Relaxed structures: SbNbTe4

Sheets with different numbers of (001) layers were taken from layered SbNbTe4, stacked as in the bulk. Indices refer to the conventional cell of the ordered crystal (Pmn21). Each sheet stands free in vacuum, and its atoms and in-plane lattice relaxed.

A sheet of SbNbTe4 (Pmn21), 1 layer, relaxed in PBE+D3(BJ) (GPAW):
6
Lattice="3.6788 0 0 0 6.1596 0 0 0 17.8195" pbc="T T F"
Te 0 3.811 6.513
Te 1.839 0.254 7.387
Sb 1.839 2.816 8.783
Nb 0 5.063 9.105
Te 0 1.327 10.674
Te 1.839 4.958 11.287

A sheet of SbNbTe4 (Pmn21), 2 layers, relaxed in PBE+D3(BJ) (GPAW):
12
Lattice="3.668 0 0 0 6.1878 0 0 0 24.9684" pbc="T T F"
Te 0 3.839 6.461
Te 1.834 0.246 7.334
Sb 1.834 2.829 8.725
Nb 0 5.081 9.055
Te 0 1.321 10.59
Te 1.834 4.981 11.248
Te 1.834 2.35 13.701
Te 0 5.946 14.61
Sb 0 3.355 15.974
Nb 1.834 1.104 16.322
Te 1.834 4.86 17.87
Te 0 1.214 18.498
